Relaxed structures: Cs2ThBr5I

In Cs2ThBr5I, a fraction x of the Br atoms was replaced by Cl. Every composition used one cell of 9 atoms with 5 of these sites, and the atoms and the lattice relaxed.

Cs2ThBr5I (I4mm), relaxed in r2SCAN+D3(BJ):
{"group": "I4mm", "cell": {"a": 7.987, "c": 11.459}, "sites": [["Br", "2a", 0, 0, 0.0019], ["Br", "8c", 0.2496, 0.2496, 0.7551], ["Cs", "4b", 0, 0.5, 0.0007], ["I", "2a", 0, 0, 0.5179], ["Th", "2a", 0, 0, 0.2493]]}

Cs2ThBr3Cl2I (Fmm2), unstable to distortion according to a learned potential, relaxed in PBEsol:
{"group": "Fmm2", "cell": {"a": 10.919, "b": 11.322, "c": 11.294}, "sites": [["Br", "4a", 0, 0, 0.0006], ["Br", "8c", 0, 0.2493, 0.2549], ["Cl", "8d", 0.2416, 0, 0.2569], ["Cs", "8b", 0.25, 0.25, 0.4971], ["I", "4a", 0, 0, 0.522], ["Th", "4a", 0, 0, 0.2505]]}

Cs2ThBr2Cl3I (Fmm2), unstable to distortion according to a learned potential, relaxed in PBEsol:
{"group": "Fmm2", "cell": {"a": 10.911, "b": 11.266, "c": 11.215}, "sites": [["Br", "8c", 0, 0.2493, 0.7544], ["Cl", "4a", 0, 0, 0.0111], ["Cl", "8d", 0.2422, 0, 0.2554], ["Cs", "8b", 0.25, 0.25, 0.4958], ["I", "4a", 0, 0, 0.5212], ["Th", "4a", 0, 0, 0.2474]]}

Cs2ThBr2Cl3I (Fmm2), unstable to distortion according to a learned potential, relaxed in r2SCAN+D3(BJ):
{"group": "Fmm2", "cell": {"a": 10.925, "b": 11.302, "c": 11.251}, "sites": [["Br", "8c", 0, 0.2484, 0.7547], ["Cl", "4a", 0, 0, 0.0089], ["Cl", "8d", 0.2436, 0, 0.2544], ["Cs", "8b", 0.25, 0.25, 0.4982], ["I", "4a", 0, 0, 0.5207], ["Th", "4a", 0, 0, 0.2465]]}

Cs2ThBrCl4I (I4mm), relaxed in PBEsol:
{"group": "I4mm", "cell": {"a": 7.797, "c": 11.103}, "sites": [["Br", "2a", 0, 0, 0.9972], ["Cl", "8c", 0.2404, 0.2404, 0.2583], ["Cs", "4b", 0, 0.5, 0.4901], ["I", "2a", 0, 0, 0.5285], ["Th", "2a", 0, 0, 0.2518]]}

Cs2ThCl5I (I4mm), unstable to distortion according to a learned potential, relaxed in PBEsol:
{"group": "I4mm", "cell": {"a": 7.764, "c": 11.029}, "sites": [["Cl", "2a", 0, 0, 0.0077], ["Cl", "8c", 0.2417, 0.2417, 0.257], ["Cs", "4b", 0, 0.5, 0.4896], ["I", "2a", 0, 0, 0.5274], ["Th", "2a", 0, 0, 0.2486]]}
